Relaxed structures: Sr2MgSi2O7

In Sr2MgSi2O7, one Sr atom in 8 was replaced by Rb, La or Lu. All runs used one cell of 48 atoms, in which the atoms and the lattice relaxed.

Sr2MgSi2O7 (P-421m), relaxed in r2SCAN:
{"group": "P-42_1m", "cell": {"a": 8.013, "c": 5.163}, "sites": [["Mg", "2a", 0, 0, 0], ["O", "2c", 0, 0.5, 0.163], ["O", "4e", 0.1399, 0.3601, 0.7454], ["O", "8f", 0.0794, 0.1899, 0.1981], ["Si", "4e", 0.1388, 0.3612, 0.0561], ["Sr", "4e", 0.1654, 0.6654, 0.5079]]}

Sr2MgSi2O7 (P-421m), relaxed in r2SCAN+rVV10:
{"group": "P-42_1m", "cell": {"a": 7.988, "c": 5.14}, "sites": [["Mg", "2a", 0, 0, 0], ["O", "2c", 0, 0.5, 0.1631], ["O", "4e", 0.1401, 0.3599, 0.7442], ["O", "8f", 0.0792, 0.1894, 0.1995], ["Si", "4e", 0.1391, 0.3609, 0.0562], ["Sr", "4e", 0.165, 0.665, 0.5078]]}

Rb substituting for Sr in Sr2MgSi2O7 (P-421m), 1 in 8, spin-polarized, relaxed in r2SCAN:
48
Lattice="-0.0454 8.0699 -5.2005 0.0353 -8.0597 -5.1849 -8.0699 0.0454 -5.2005" pbc="T T T"
Sr -6.756 -2.665 -12.955
O -7.016 3.004 -11.796
O -7.064 -4.973 -11.699
O -4.647 -2.488 -11.496
O -6.509 -0.624 -11.386
O -4.024 0.012 -11.213
Si -5.12 -1.142 -10.711
Si -2.871 1.107 -10.711
Mg -4.025 -3.982 -10.391
Mg -8.068 0.013 -10.407
Mg -0.031 0.013 -10.391
Si -7.044 3.031 -10.186
Si -6.968 -5.069 -10.105
O -7.575 1.66 -9.51
O -5.673 3.563 -9.51
O -7.397 -6.476 -9.402
O -5.561 -4.639 -9.402
O -2.522 -3.332 -9.34
O -0.68 -1.49 -9.34
O -5.103 -1.304 -9.117
O -2.708 1.091 -9.117
O -5.183 6.949 -9.018
Sr -5.338 -6.699 -7.853
Rb -5.375 1.363 -7.869
Sr -1.301 -5.326 -7.755
Sr -2.724 -1.288 -7.811
Sr -6.72 -2.648 -7.734
Sr -1.364 2.708 -7.734
O -1.137 -2.875 -6.473
O -1.21 5.222 -6.508
O -1.478 -7.436 -6.295
O -3.343 -5.573 -6.186
O -4.613 -2.461 -6.192
O -1.551 0.601 -6.192
O -6.553 -0.736 -6.102
O -3.277 2.541 -6.102
O -4.025 0.012 -5.939
Si -5.13 -1.112 -5.427
Si -2.9 1.118 -5.427
Mg -3.979 -4.014 -5.207
Si -1.103 -2.909 -4.867
Si -1.194 5.206 -4.904
O -0.074 4.087 -4.393
O 0.004 -4.016 -4.281
O -2.483 -3.389 -4.142
O -0.623 -1.53 -4.142
O -2.891 1.125 -3.818
Sr -2.689 -1.324 -2.643

Rb substituting for Sr in Sr2MgSi2O7 (P-421m), 1 in 8, spin-polarized, relaxed in PBEsol:
48
Lattice="-0.046 8.0641 -5.1766 0.0353 -8.0534 -5.1602 -8.0641 0.046 -5.1766" pbc="T T T"
Sr -6.744 -2.665 -12.9
O -7.01 3.001 -11.751
O -7.065 -4.962 -11.657
O -4.641 -2.49 -11.464
O -6.514 -0.628 -11.351
O -4.028 0.019 -11.18
Si -5.12 -1.144 -10.666
Si -2.865 1.111 -10.666
Mg -8.064 0.016 -10.358
Mg -4.02 -3.974 -10.345
Mg -0.035 0.011 -10.345
Si -6.959 -5.068 -10.056
Si -7.035 3.026 -10.133
O -7.577 1.657 -9.445
O -5.666 3.568 -9.445
O -7.387 -6.479 -9.346
O -5.548 -4.64 -9.346
O -2.529 -3.326 -9.272
O -0.683 -1.48 -9.272
O -5.098 -1.307 -9.065
O -2.702 1.089 -9.065
O -5.178 6.948 -8.967
Sr -5.334 -6.693 -7.817
Sr -2.725 -1.284 -7.77
Rb -5.377 1.368 -7.838
Sr -1.298 -5.329 -7.723
Sr -6.704 -2.653 -7.697
Sr -1.356 2.695 -7.697
O -1.217 5.226 -6.483
O -1.138 -2.871 -6.449
O -1.473 -7.432 -6.288
O -3.335 -5.559 -6.174
O -4.603 -2.461 -6.184
O -1.548 0.594 -6.184
O -6.56 -0.748 -6.091
O -3.261 2.551 -6.091
O -4.029 0.02 -5.935
Si -5.13 -1.113 -5.408
Si -2.896 1.121 -5.408
Mg -3.979 -4.009 -5.181
Si -1.198 5.207 -4.871
Si -1.104 -2.905 -4.835
O -0.077 4.086 -4.353
O 0.005 -4.014 -4.238
O -2.487 -3.386 -4.102
O -0.623 -1.522 -4.102
O -2.893 1.123 -3.791
Sr -2.691 -1.318 -2.631

Rb substituting for Sr in Sr2MgSi2O7 (P-421m), 1 in 8, spin-polarized, relaxed in r2SCAN+rVV10:
48
Lattice="-0.0431 8.0429 -5.1765 0.0334 -8.0332 -5.1616 -8.0429 0.0431 -5.1765" pbc="T T T"
Sr -6.74 -2.656 -12.898
O -6.985 2.985 -11.744
O -4.632 -2.485 -11.452
O -6.491 -0.62 -11.341
O -4.011 0.011 -11.16
Si -5.105 -1.142 -10.662
Si -2.858 1.105 -10.662
Mg -8.04 0.01 -10.358
Mg -4.012 -3.968 -10.345
Mg -0.032 0.013 -10.345
Si -6.941 -5.059 -10.06
Si -7.016 3.016 -10.136
O -7.551 1.65 -9.454
O -5.649 3.551 -9.454
O -7.374 -6.461 -9.354
O -5.539 -4.626 -9.354
O -2.518 -3.323 -9.29
O -0.677 -1.482 -9.29
O -5.088 -1.304 -9.069
O -2.696 1.088 -9.069
O -5.166 6.925 -8.971
Sr -5.319 -6.681 -7.813
Sr -2.718 -1.282 -7.773
Rb -5.35 1.35 -7.837
Sr -1.3 -5.303 -7.722
Sr -6.702 -2.644 -7.699
Sr -1.356 2.702 -7.699
O -7.069 3.069 -6.493
O -1.204 5.204 -6.485
O -1.137 -2.863 -6.45
O -1.472 -7.411 -6.276
O -3.337 -5.552 -6.164
O -4.6 -2.459 -6.169
O -1.541 0.601 -6.169
O -6.535 -0.732 -6.083
O -3.268 2.535 -6.083
O -4.009 0.009 -5.913
Si -5.117 -1.111 -5.403
Si -2.889 1.117 -5.403
Mg -3.967 -4.003 -5.181
Si -1.192 5.191 -4.882
Si -1.102 -2.897 -4.845
O -0.073 4.073 -4.373
O 0.004 -4.004 -4.264
O -2.478 -3.38 -4.116
O -0.62 -1.522 -4.116
O -2.882 1.123 -3.795
Sr -2.685 -1.315 -2.632

La substituting for Sr in Sr2MgSi2O7 (P-421m), 1 in 8, relaxed in r2SCAN:
48
Lattice="-0.0028 8.0544 -5.1518 -0.0062 -8.0455 -5.1379 -8.0544 0.0028 -5.1518" pbc="T T T"
Sr -6.737 -2.643 -12.818
O -6.938 2.912 -11.61
O -4.706 -2.478 -11.253
O -6.527 -0.6 -11.313
O -4.021 -0.005 -11.142
Si -5.161 -1.076 -10.566
Si -2.95 1.135 -10.566
Si -6.929 -5.149 -9.998
Si -6.94 2.914 -10.013
O -8.051 -4.027 -9.488
O -8.044 4.018 -9.443
O -7.426 -6.51 -9.258
O -5.567 -4.652 -9.258
O -2.486 -3.4 -9.295
O -0.626 -1.54 -9.295
O -7.378 1.527 -9.251
O -5.553 3.353 -9.251
O -5.184 -1.006 -8.952
O -3.02 1.158 -8.952
O -5.158 6.95 -8.985
Sr -2.66 -1.365 -7.766
La -5.359 1.333 -7.766
Sr -5.367 -6.711 -7.748
Sr -1.38 -5.343 -7.666
Sr -6.731 -2.696 -7.693
Sr -1.33 2.705 -7.693
O -1.113 -2.913 -6.484
O -6.876 2.85 -6.476
O -1.095 5.121 -6.488
O -3.423 -5.553 -6.161
O -4.711 -2.503 -6.161
O -6.482 -0.555 -6.201
O -1.523 0.686 -6.161
O -3.471 2.456 -6.201
O -1.545 -7.374 -6.101
O -3.989 -0.037 -6.009
Si -5.142 -1.113 -5.434
Si -2.913 1.116 -5.434
Mg -4.034 -4.017 -5.144
Mg -8.044 0.008 -5.15
Mg -0.009 0.008 -5.144
Mg -4.034 4.018 -5.15
Si -1.114 -2.912 -4.877
Si -1.099 5.125 -4.883
O -2.49 -3.389 -4.143
O -0.637 -1.536 -4.143
O -2.921 1.13 -3.834
Sr -2.682 -1.344 -2.611

La substituting for Sr in Sr2MgSi2O7 (P-421m), 1 in 8, relaxed in PBEsol:
48
Lattice="0.0013 8.0388 -5.132 -0.0082 -8.0319 -5.1214 -8.0388 -0.0013 -5.132" pbc="T T T"
Sr -6.721 -2.642 -12.772
O -6.92 2.9 -11.574
O -6.523 -0.602 -11.299
O -4.701 -2.484 -11.224
O -4.015 -0.005 -11.122
Si -5.158 -1.077 -10.532
Si -2.943 1.138 -10.532
Si -6.909 -5.151 -9.953
Si -6.916 2.896 -9.97
O -8.036 -4.024 -9.438
O -8.021 4.001 -9.383
O -7.412 -6.511 -9.198
O -5.549 -4.648 -9.198
O -2.485 -3.399 -9.244
O -0.621 -1.535 -9.244
O -7.346 1.503 -9.196
O -5.523 3.326 -9.196
O -5.183 -0.99 -8.91
O -3.03 1.163 -8.91
O -5.147 6.932 -8.945
Sr -5.359 -6.701 -7.719
Sr -6.722 -2.693 -7.667
Sr -2.65 -1.37 -7.739
La -5.34 1.32 -7.734
Sr -1.327 2.702 -7.667
Sr -1.379 -5.338 -7.64
O -1.111 -2.909 -6.473
O -6.845 2.825 -6.455
O -1.087 5.107 -6.474
O -3.42 -5.536 -6.167
O -4.715 -2.511 -6.16
O -6.471 -0.541 -6.204
O -1.509 0.695 -6.16
O -3.479 2.451 -6.204
O -1.537 -7.357 -6.092
O -3.975 -0.045 -6.01
Si -5.137 -1.117 -5.421
Si -2.903 1.117 -5.421
Mg -4.028 -4.012 -5.127
Mg -8.025 0.005 -5.128
Mg -0.008 0.008 -5.127
Mg -4.025 4.005 -5.128
Si -1.117 -2.903 -4.858
Si -1.094 5.114 -4.861
O -2.494 -3.382 -4.11
O -0.638 -1.526 -4.11
O -2.913 1.128 -3.813
Sr -2.677 -1.343 -2.601

La substituting for Sr in Sr2MgSi2O7 (P-421m), 1 in 8, relaxed in r2SCAN+rVV10:
48
Lattice="-0.0035 8.0281 -5.1256 -0.0023 -8.0223 -5.1166 -8.0281 0.0035 -5.1256" pbc="T T T"
Sr -6.716 -2.641 -12.757
O -6.914 2.902 -11.559
O -6.505 -0.595 -11.266
O -4.692 -2.479 -11.206
O -3.999 -0.013 -11.09
Si -5.143 -1.078 -10.516
Si -2.934 1.131 -10.516
Si -6.901 -5.136 -9.95
Si -6.916 2.903 -9.963
O -8.022 -4.015 -9.444
O -8.018 4.006 -9.396
O -7.4 -6.494 -9.207
O -5.543 -4.637 -9.207
O -2.478 -3.393 -9.247
O -0.62 -1.534 -9.247
O -7.357 1.52 -9.197
O -5.532 3.345 -9.197
O -5.164 -1.007 -8.902
O -3.005 1.152 -8.902
O -5.141 6.924 -8.933
Sr -5.343 -6.694 -7.71
Sr -6.71 -2.69 -7.658
Sr -2.654 -1.358 -7.732
La -5.338 1.326 -7.725
Sr -1.322 2.698 -7.658
Sr -1.367 -5.325 -7.632
O -1.108 -2.904 -6.463
O -1.093 5.106 -6.464
O -6.856 2.843 -6.45
O -6.463 -0.551 -6.177
O -3.461 2.45 -6.177
O -1.53 -7.348 -6.08
O -3.414 -5.536 -6.14
O -4.695 -2.499 -6.138
O -1.513 0.683 -6.139
O -3.973 -0.039 -5.981
Si -5.126 -1.113 -5.408
Si -2.899 1.113 -5.408
Mg -4.021 -4.006 -5.121
Mg -8.016 0.009 -5.123
Mg -0.006 0.008 -5.121
Mg -4.021 4.004 -5.123
Si -1.11 -2.902 -4.857
Si -1.098 5.111 -4.859
O -2.483 -3.382 -4.12
O -0.631 -1.53 -4.12
O -2.909 1.125 -3.808
Sr -2.675 -1.337 -2.6

Lu substituting for Sr in Sr2MgSi2O7 (P-421m), 1 in 8, relaxed in r2SCAN:
48
Lattice="0.0488 8.0131 -5.0869 -0.0438 -8.0182 -5.0946 -8.0131 -0.0488 -5.0869" pbc="T T T"
Sr -6.691 -2.671 -12.666
O -6.833 2.802 -11.412
O -6.51 -0.604 -11.199
O -4.72 -2.483 -11.057
O -3.995 -0.036 -11.024
Si -5.16 -1.058 -10.415
Si -2.973 1.129 -10.415
Mg -4.006 3.996 -10.146
Si -6.863 -5.23 -9.911
Si -6.825 2.794 -9.818
O -7.997 -4.096 -9.457
O -7.937 3.906 -9.278
O -2.461 -3.434 -9.205
O -0.597 -1.57 -9.205
O -7.399 -6.557 -9.139
O -5.536 -4.694 -9.139
O -7.228 1.402 -9.038
O -5.433 3.197 -9.038
O -5.086 6.908 -8.911
O -5.192 -0.885 -8.807
O -3.146 1.161 -8.807
Sr -5.364 -6.728 -7.661
Sr -2.666 -1.365 -7.708
Lu -5.312 1.281 -7.691
Sr -1.408 -5.353 -7.579
Sr -6.708 -2.73 -7.63
Sr -1.301 2.677 -7.63
O -1.112 -2.919 -6.464
O -6.681 2.65 -6.421
O -1.016 5.047 -6.424
O -6.478 -0.553 -6.205
O -3.478 2.447 -6.205
O -3.475 -5.534 -6.112
O -4.688 -2.504 -6.116
O -1.527 0.657 -6.116
O -1.597 -7.324 -5.97
O -4.049 0.018 -6.045
Si -5.145 -1.102 -5.427
Si -2.929 1.114 -5.427
Mg -7.994 -0.048 -5.085
Mg -0.014 0.023 -5.059
Mg -3.983 3.963 -5.085
Si -1.109 -2.921 -4.86
Si -1.027 5.058 -4.818
O -2.474 -3.404 -4.109
O -0.627 -1.557 -4.109
O -2.926 1.104 -3.824
Sr -2.672 -1.359 -2.584

Lu substituting for Sr in Sr2MgSi2O7 (P-421m), 1 in 8, relaxed in PBEsol:
48
Lattice="0.0467 8.0016 -5.0731 -0.0441 -8.0042 -5.0771 -8.0016 -0.0467 -5.0731" pbc="T T T"
Sr -6.686 -2.658 -12.63
O -6.826 2.802 -11.387
O -6.509 -0.602 -11.187
O -4.717 -2.486 -11.051
O -3.989 -0.036 -11.013
Si -5.157 -1.059 -10.392
Si -2.965 1.133 -10.392
Mg -4.003 3.993 -10.117
Si -6.85 -5.222 -9.872
Si -6.813 2.789 -9.785
O -7.988 -4.085 -9.408
O -2.468 -3.424 -9.156
O -0.601 -1.556 -9.156
O -7.927 3.903 -9.231
O -7.391 -6.55 -9.086
O -5.523 -4.681 -9.086
O -7.214 1.393 -8.995
O -5.417 3.19 -8.995
O -5.083 6.895 -8.879
O -5.183 -0.887 -8.775
O -3.137 1.159 -8.775
Sr -2.663 -1.361 -7.683
Lu -5.302 1.278 -7.666
Sr -5.359 -6.714 -7.634
Sr -1.413 -5.34 -7.557
Sr -6.702 -2.722 -7.607
Sr -1.302 2.678 -7.607
O -1.114 -2.91 -6.449
O -6.665 2.641 -6.406
O -1.018 5.042 -6.413
O -6.475 -0.549 -6.208
O -3.476 2.45 -6.208
O -3.469 -5.517 -6.114
O -4.683 -2.507 -6.12
O -1.518 0.659 -6.12
O -1.585 -7.309 -5.977
O -4.044 0.019 -6.045
Si -5.142 -1.104 -5.416
Si -2.921 1.118 -5.416
Mg -7.981 -0.043 -5.072
Mg -3.981 3.956 -5.072
Mg -0.015 0.026 -5.044
Si -1.114 -2.91 -4.837
Si -1.031 5.055 -4.8
O -2.48 -3.394 -4.072
O -0.63 -1.544 -4.072
O -2.917 1.105 -3.806
Sr -2.669 -1.355 -2.577

Lu substituting for Sr in Sr2MgSi2O7 (P-421m), 1 in 8, relaxed in r2SCAN+rVV10:
48
Lattice="0.0499 7.986 -5.0617 -0.0414 -7.9945 -5.0748 -7.986 -0.0499 -5.0617" pbc="T T T"
Sr -6.666 -2.675 -12.607
O -6.808 2.791 -11.367
O -6.489 -0.608 -11.155
O -4.696 -2.482 -11.013
O -3.979 -0.039 -10.973
Si -5.142 -1.061 -10.367
Si -2.957 1.124 -10.367
Mg -3.99 3.98 -10.1
Si -6.839 -5.215 -9.866
Si -6.797 2.78 -9.773
O -7.971 -4.083 -9.411
O -2.451 -3.429 -9.157
O -0.589 -1.567 -9.157
O -7.907 3.889 -9.232
O -7.375 -6.541 -9.093
O -5.513 -4.679 -9.093
O -7.2 1.39 -8.992
O -5.408 3.182 -8.992
O -5.069 6.881 -8.862
O -5.172 -0.889 -8.759
O -3.129 1.154 -8.76
Sr -2.659 -1.359 -7.677
Sr -5.342 -6.712 -7.629
Sr -6.687 -2.725 -7.597
Lu -5.29 1.272 -7.646
Sr -1.293 2.669 -7.597
Sr -1.393 -5.338 -7.545
O -1.11 -2.908 -6.441
O -6.664 2.646 -6.396
O -1.013 5.031 -6.398
O -6.455 -0.543 -6.185
O -3.475 2.437 -6.185
O -3.46 -5.515 -6.093
O -4.672 -2.501 -6.096
O -1.517 0.654 -6.096
O -1.586 -7.308 -5.951
O -4.03 0.012 -6.017
Si -5.128 -1.102 -5.402
Si -2.916 1.11 -5.402
Mg -7.964 -0.05 -5.059
Mg -3.968 3.947 -5.059
Mg -0.012 0.022 -5.038
Si -1.109 -2.909 -4.838
Si -1.023 5.041 -4.794
O -2.47 -3.393 -4.083
O -0.625 -1.548 -4.083
O -2.912 1.101 -3.8
Sr -2.666 -1.352 -2.567
